Ag3Cu (R-3m)

The starting structure is a calculated one from the Open Quantum Materials Database.

r2SCAN: meta-GGA DFT (our DFT code), gave the structure
PBEsol: plane-wave DFT (our DFT code), relaxed for itself
MACE-MPA-0: machine-learned potential, relaxed for itself

Computing times, on virtual CPUs of a shared AMD EPYC server
Method | k-points | One run
r2SCAN (our DFT code) | 15×15×15 | 3.2 min on 2 CPUs
r2SCAN (VASP) | 15×15×15 | not given
PBEsol (our DFT code) | 15×15×15 | 1.8 min on 2 CPUs
MS-B86bl (VASP) | 15×15×15 | not given
r2SCAN+D3(BJ)-ATM (our DFT code) | 15×15×15 | 87 s on 2 CPUs
MACE-MPA-0 | n/a | under 1 s on 1 CPU
One run is the wall time to compute the 8-atom cell from scratch, at fixed geometry with those k-points, plus any analysis of its bands, orbitals and charges, which differs between methods.

The density of states is a broadened average over interpolated bands, and can be 20% or more from the value at the Fermi level itself.

The crystal is trigonal (R-3m). Its primitive cell in POSCAR format:
Ag3Cu
1.0
2.8467 0 0
-1.4233 -2.4653 0
0 1.6435 -18.1688
Cu Ag
2 6
Direct
0.8165 0.633 0.4496
0.1835 0.367 0.5504
0.9335 0.867 0.8005
0.0665 0.133 0.1995
0.6888 0.3777 0.0665
0.3112 0.6223 0.9335
0.5559 0.1118 0.6677
0.4441 0.8882 0.3323

Formation energy (eV/atom): r2SCAN gives 0.066, PBEsol gives 0.061, MACE-MPA-0 gives 0.058
Volume per atom (Å³): r2SCAN gives 15.94, PBEsol gives 15.44, MACE-MPA-0 gives 16.64
Bulk modulus (GPa): PBEsol gives 127, MACE-MPA-0 gives 90
Density of states at E_F (states/eV per atom): r2SCAN gives 0.26, PBEsol gives 0.27
Highest phonon at Γ (cm⁻¹): PBEsol gives 240, MACE-MPA-0 gives 210

It has no band gap in r2SCAN.

At 0 K, PBEsol finds no imaginary vibration at the zone centre. In r2SCAN it is unstable against its elements.